Relaxed structures: LaAuCu2

The crystal structure of LaAuCu2 was changed from Amm2 to R3m or Cmcm. The composition was held, and the atoms and the lattice relaxed within each structure's symmetry.

LaAuCu2 (Amm2), relaxed in PBEsol (GPAW):
{"group": "Amm2", "cell": {"a": 7.143, "b": 4.222, "c": 9.863}, "sites": [["Au", "4c", 0.3007, 0, 0.4401], ["Cu", "2a", 0, 0, 0.2808], ["Cu", "2b", 0.5, 0, 0.8498], ["Cu", "4c", 0.1827, 0, 0.7166], ["La", "2a", 0, 0, 0.9984], ["La", "2b", 0.5, 0, 0.147]]}

LaAuCu2 (Amm2), relaxed in BLYP (SIESTA):
{"group": "Amm2", "cell": {"a": 7.395, "b": 4.33, "c": 10.22}, "sites": [["Au", "4c", 0.2996, 0, 0.4439], ["Cu", "2a", 0, 0, 0.2786], ["Cu", "2b", 0.5, 0, 0.85], ["Cu", "4c", 0.1817, 0, 0.7136], ["La", "2a", 0, 0, 0.9952], ["La", "2b", 0.5, 0, 0.1503]]}

LaAuCu2 (R3m), relaxed in PBEsol (GPAW):
{"group": "R3m", "cell": {"a": 4.308, "c": 14.753}, "sites": [["Au", "3a", 0, 0, 0.7932], ["Cu", "3a", 0, 0, 0.2056], ["Cu", "3a", 0, 0, 0.5225], ["La", "3a", 0, 0, 0]]}

LaAuCu2 (R3m), relaxed in BLYP (SIESTA):
{"group": "R3m", "cell": {"a": 4.44, "c": 15.235}, "sites": [["Au", "3a", 0, 0, 0.7903], ["Cu", "3a", 0, 0, 0.2085], ["Cu", "3a", 0, 0, 0.524], ["La", "3a", 0, 0, 0.9985]]}

LaAuCu2 (Cmcm), relaxed in r2SCAN (VASP):
{"group": "Cmcm", "cell": {"a": 4.515, "b": 10.306, "c": 6.626}, "sites": [["Au", "4c", 0, 0.199, 0.25], ["Cu", "8f", 0, 0.3864, 0.565], ["La", "4c", 0, 0.0972, 0.75]]}

LaAuCu2 (Cmcm), relaxed in PBEsol (GPAW):
{"group": "Cmcm", "cell": {"a": 4.5, "b": 10.214, "c": 6.529}, "sites": [["Au", "4c", 0, 0.2006, 0.25], ["Cu", "8f", 0, 0.3849, 0.5627], ["La", "4c", 0, 0.0957, 0.75]]}

LaAuCu2 (Cmcm), relaxed in BLYP (SIESTA):
{"group": "Cmcm", "cell": {"a": 4.594, "b": 10.531, "c": 6.841}, "sites": [["Au", "4c", 0, 0.1978, 0.25], ["Cu", "8f", 0, 0.389, 0.566], ["La", "4c", 0, 0.0989, 0.75]]}
